Monoclinic Ta3SbN4O4 from first principles

This crystal was modelled from Ta3NbN4O4 (Cm; itself made from TaNO by substitution) by replacing Nb by Sb.

r2SCAN: meta-GGA DFT (VASP), gave the structure
HSE06@PBE: hybrid DFT (GPAW), at the r2SCAN geometry
PBEsol: plane-wave DFT (VASP), relaxed for itself

Computing times, on virtual CPUs of a shared server
Method | k-points | One run
r2SCAN (VASP) | 7×7×4 | not given
r2SCAN (GPAW) | 7×7×4 | 20 min on 8 CPUs
PBEsol (VASP) | 7×7×4 | not given
rSCAN (VASP) | 7×7×4 | not given
HSE06@PBE (GPAW) | 4×4×2 | 7 min on 6 CPUs
One run is the wall time to compute the 12-atom cell from scratch, at fixed geometry with those k-points, plus any analysis of its bands, orbitals and charges, which differs between methods.

In r2SCAN, the conduction edge lies off the points of symmetry and was only roughly located, which at times puts the electron mass 10% or more off.

The crystal is monoclinic, Cm (No. 8), with a = 13.022 Å, b = 3.879 Å, c = 6.749 Å, β = 107.1°. Its sites are N 2a (0.7572, 0, 0.145), 2a (0.2428, 0, 0.837), 2a (0.4447, 0, 0.133), 2a (0.5570, 0, 0.868); O 2a (0.6315, 0, 0.504), 2a (0.3638, 0, 0.494), 2a (0.8607, 0, 0.783), 2a (0.1390, 0, 0.216); Sb 2a (0.3980, 0, 0.803); Ta 2a (0.6048, 0, 0.210), 2a (0.3117, 0, 0.209), 2a (0.6888, 0, 0.799). Sb has 3 N at 1.99 to 2.13 and 3 O at 1.99 to 2.00 Å.

At 0 K, the machine-learned potential PET-OMat-S finds no imaginary vibration at the zone centre.

Property | r2SCAN | HSE06@PBE | PBEsol
Band gap (eV) | 2.59 | 3.44 | 2.10
Formation energy (eV/atom) | −1.724 | n/a | −1.586
Volume per atom (Å³) | 13.58 | n/a | 13.56
Harmonic-mean electron mass (m_e) | 0.952 | n/a | 0.938

In r2SCAN the gap is indirect; the valence edge is mainly N p.